Relaxed structures: Ti3Ta2Al11

A uniaxial stress strained Ti3Ta2Al11 along [100]. Positive strain is tensile. The atoms and the rest of the lattice relaxed, so that the only stress is the imposed one.

Ti3Ta2Al11 (P4mm), +1.2% uniaxial strain along [100], relaxed in PBEsol (VASP):
{"group": "Pmm2", "cell": {"a": 3.872, "b": 3.935, "c": 16.496}, "sites": [["Al", "1a", 0, 0, 0.3779], ["Al", "1a", 0, 0, 0.6255], ["Al", "1b", 0, 0.5, 0.2531], ["Al", "1b", 0, 0.5, 0.5012], ["Al", "1b", 0, 0.5, 0.7486], ["Al", "1b", 0, 0.5, 0.9972], ["Al", "1c", 0.5, 0, 0.2526], ["Al", "1c", 0.5, 0, 0.5012], ["Al", "1c", 0.5, 0, 0.7489], ["Al", "1c", 0.5, 0, 0.9975], ["Al", "1d", 0.5, 0.5, 0.1245], ["Ta", "1a", 0, 0, 0.1233], ["Ta", "1a", 0, 0, 0.8759], ["Ti", "1d", 0.5, 0.5, 0.3818], ["Ti", "1d", 0.5, 0.5, 0.6218], ["Ti", "1d", 0.5, 0.5, 0.869]]}

Ti3Ta2Al11 (P4mm), +2.4% uniaxial strain along [100], relaxed in PBEsol (VASP):
{"group": "Pmm2", "cell": {"a": 3.856, "b": 3.981, "c": 16.457}, "sites": [["Al", "1a", 0, 0, 0.3779], ["Al", "1a", 0, 0, 0.6255], ["Al", "1b", 0, 0.5, 0.2531], ["Al", "1b", 0, 0.5, 0.5013], ["Al", "1b", 0, 0.5, 0.7486], ["Al", "1b", 0, 0.5, 0.9969], ["Al", "1c", 0.5, 0, 0.2522], ["Al", "1c", 0.5, 0, 0.5013], ["Al", "1c", 0.5, 0, 0.7492], ["Al", "1c", 0.5, 0, 0.9976], ["Al", "1d", 0.5, 0.5, 0.1246], ["Ta", "1a", 0, 0, 0.1228], ["Ta", "1a", 0, 0, 0.8763], ["Ti", "1d", 0.5, 0.5, 0.3818], ["Ti", "1d", 0.5, 0.5, 0.622], ["Ti", "1d", 0.5, 0.5, 0.8688]]}

Ti3Ta2Al11 (P4mm), +3.6% uniaxial strain along [100], relaxed in PBEsol (VASP) (doubtful):
{"group": "Pmm2", "cell": {"a": 3.841, "b": 4.028, "c": 16.423}, "sites": [["Al", "1a", 0, 0, 0.3778], ["Al", "1a", 0, 0, 0.6256], ["Al", "1b", 0, 0.5, 0.2532], ["Al", "1b", 0, 0.5, 0.5013], ["Al", "1b", 0, 0.5, 0.7485], ["Al", "1b", 0, 0.5, 0.9967], ["Al", "1c", 0.5, 0, 0.2518], ["Al", "1c", 0.5, 0, 0.5014], ["Al", "1c", 0.5, 0, 0.7496], ["Al", "1c", 0.5, 0, 0.9977], ["Al", "1d", 0.5, 0.5, 0.1246], ["Ta", "1a", 0, 0, 0.1223], ["Ta", "1a", 0, 0, 0.8769], ["Ti", "1d", 0.5, 0.5, 0.3819], ["Ti", "1d", 0.5, 0.5, 0.6222], ["Ti", "1d", 0.5, 0.5, 0.8687]]}

Ti3Ta2Al11 (P4mm), +3.6% uniaxial strain along [100], other dimensions held, relaxed in PBEsol (VASP):
{"group": "Pmm2", "cell": {"a": 3.888, "b": 4.028, "c": 16.538}, "sites": [["Al", "1a", 0, 0, 0.3778], ["Al", "1a", 0, 0, 0.6258], ["Al", "1b", 0, 0.5, 0.2527], ["Al", "1b", 0, 0.5, 0.5014], ["Al", "1b", 0, 0.5, 0.7491], ["Al", "1b", 0, 0.5, 0.9966], ["Al", "1c", 0.5, 0, 0.2517], ["Al", "1c", 0.5, 0, 0.5014], ["Al", "1c", 0.5, 0, 0.7499], ["Al", "1c", 0.5, 0, 0.9974], ["Al", "1d", 0.5, 0.5, 0.1243], ["Ta", "1a", 0, 0, 0.1221], ["Ta", "1a", 0, 0, 0.8768], ["Ti", "1d", 0.5, 0.5, 0.3818], ["Ti", "1d", 0.5, 0.5, 0.6223], ["Ti", "1d", 0.5, 0.5, 0.8688]]}
